Relaxed structures: Pd8Cu3

Films of Pd8Cu3 were cut with (001) or (100) faces. Each has the bulk's composition, and bare surfaces. Indices refer to the conventional cell of the ordered crystal (C2/m). On the cubic axes of the simpler crystal in which Cu and Pd aren't told apart, (001) is of the type {210} and (100) is of the type {510}. The in-plane lattice was held at the bulk's, and all atoms relaxed.

The (001) surface of Pd8Cu3 (C2/m), 9.4 Å film, relaxed in r2SCAN:
11
Lattice="4.7235 0.006 0 -1.5337 3.4778 0 0 0 21.5258" pbc="T T F"
Pd 1.72 0.758 6.555
Cu 2.427 3.148 7.399
Pd 0.006 2.08 8.12
Pd 2.401 1.059 9.078
Pd 0.064 0.028 9.91
Cu 0.884 2.467 10.763
Pd 3.237 1.428 11.616
Pd 0.9 0.397 12.448
Pd 1.761 2.854 13.406
Cu -0.66 1.786 14.126
Pd 1.582 0.698 14.97

The (001) surface of Pd8Cu3 (C2/m), 9.4 Å film, relaxed in PBEsol:
11
Lattice="4.6816 0.0002 0 -1.5244 3.4566 0 0 0 21.5258" pbc="T T F"
Pd 1.701 0.75 6.583
Cu 2.415 3.13 7.413
Pd 0.019 2.073 8.145
Pd 2.387 1.053 9.085
Pd 0.066 0.029 9.916
Cu 0.873 2.449 10.763
Pd 3.205 1.413 11.61
Pd 0.883 0.389 12.441
Pd 1.727 2.826 13.381
Cu -0.669 1.769 14.113
Pd 1.569 0.692 14.942

The (100) surface of Pd8Cu3 (C2/m), 8.3 Å film, relaxed in r2SCAN:
22
Lattice="3.801 0 0 0 9.7526 0 0 0 20.9028" pbc="T T F"
Pd 0 8.242 6.613
Pd 1.9 6.366 6.927
Pd 0 4.464 7.254
Cu 1.9 2.716 7.717
Pd 0 0.844 7.866
Cu 1.9 8.668 8.351
Pd 0 6.725 8.792
Cu 1.9 4.876 9.143
Pd 0 3.037 9.493
Pd 1.9 1.131 9.824
Pd 0 9.031 10.217
Pd 1.9 7.146 10.686
Pd 0 5.293 11.079
Pd 1.9 3.388 11.409
Cu 0 1.548 11.76
Pd 1.9 9.452 12.11
Cu 0 7.509 12.552
Pd 1.9 5.58 13.037
Cu 0 3.708 13.186
Pd 1.9 1.96 13.649
Pd 0 0.058 13.976
Pd 1.9 7.935 14.29

The (100) surface of Pd8Cu3 (C2/m), 8.3 Å film, relaxed in PBEsol:
22
Lattice="3.7778 0 0 0 9.6932 0 0 0 20.9028" pbc="T T F"
Pd 0 8.193 6.646
Pd 1.889 6.337 6.966
Pd 0 4.453 7.29
Cu 1.889 2.697 7.731
Pd 0 0.83 7.901
Cu 1.889 8.62 8.374
Pd 0 6.688 8.808
Cu 1.889 4.847 9.158
Pd 0 3.018 9.498
Pd 1.889 1.131 9.832
Pd 0 8.976 10.223
Pd 1.889 7.102 10.68
Pd 0 5.255 11.071
Pd 1.889 3.367 11.404
Cu 0 1.538 11.744
Pd 1.889 9.39 12.095
Cu 0 7.458 12.528
Pd 1.889 5.556 13.002
Cu 0 3.688 13.171
Pd 1.889 1.932 13.613
Pd 0 0.048 13.937
Pd 1.889 7.886 14.257
